Relaxed structures: Cu2Al2Se2TeS

In Cu2Al2Se2TeS, every Al atom was replaced by Sc, Ga or In. Each began in the structure of Cu2Al2Se2TeS, and the atoms and the lattice relaxed within its symmetry.

Cu2Sc2Se2TeS (P1), relaxed in PBEsol (VASP):
8
Lattice="4.372 -4.3742 -0.0722 2.9363 2.9357 -0.0068 -3.6206 0.7832 6.3511" pbc="T T T"
Se 4.21 -1.965 1.513
Te 0.4 -1.056 1.596
Sc 2.978 -0.601 3.251
Cu 1.399 2.574 3.357
S 2.251 -2.81 4.418
Se 1.478 0.779 4.983
Cu 0.683 -2.73 6.05
Sc -0.856 0.18 6.222

Cu2Ga2Se2TeS (P1), relaxed in PBEsol (VASP):
8
Lattice="3.955 -3.9544 -0.0407 3.9721 3.9717 -0.0024 -3.9286 0.0181 5.5959" pbc="T T T"
Se 4.109 -1.05 1.364
Te 0.016 -0.93 1.389
Ga 2.165 -1.038 2.825
Cu 1.985 3.098 2.941
S -1.852 0.998 4.197
Se 2.122 1.021 4.169
Cu 0.232 -2.867 5.407
Ga 0.078 0.92 5.521

Cu2In2Se2TeS (P1), relaxed in PBEsol (VASP):
8
Lattice="4.113 -4.1107 -0.0303 4.0901 4.0883 -0.0236 -4.0718 0.0153 5.8583" pbc="T T T"
Se 4.358 -1.211 1.432
Te -0.083 -0.862 1.453
In 2.233 -1.093 2.951
Cu 2.036 3.171 3.057
S -2.04 0.922 4.391
Se 2.291 1.144 4.354
Cu 0.253 -2.998 5.673
In 0.083 0.921 5.778

Cu2Sc2Se2TeS (P1), held on the lattice of Cu2Al2Se2TeS, relaxed in r2SCAN (VASP):
8
Lattice="3.98 -3.9795 -0.0408 3.9871 3.9865 0.0095 -3.9402 0.0318 5.5789" pbc="T T T"
Te 4.047 2.92 1.266
Se 4.312 -1.144 1.491
Sc 2.247 -0.892 2.873
Cu 2.236 3.219 2.954
S 1.855 -2.924 4.07
Se 2.131 1.226 4.264
Sc -0.081 0.637 5.323
Cu 0.161 -2.851 5.5

Cu2Sc2Se2TeS (P1), held on the lattice of Cu2Al2Se2TeS, relaxed in PBEsol (VASP):
8
Lattice="3.9593 -3.9597 -0.0413 3.9514 3.9518 0.0055 -3.9156 0.0365 5.5731" pbc="T T T"
Te 4.017 2.809 1.259
Se 4.307 -1.174 1.498
Sc 2.251 -0.773 2.859
Cu 2.232 3.211 2.965
S 1.81 -2.827 3.992
Se 2.094 1.279 4.36
Sc -0.153 0.522 5.247
Cu 0.212 -2.901 5.512
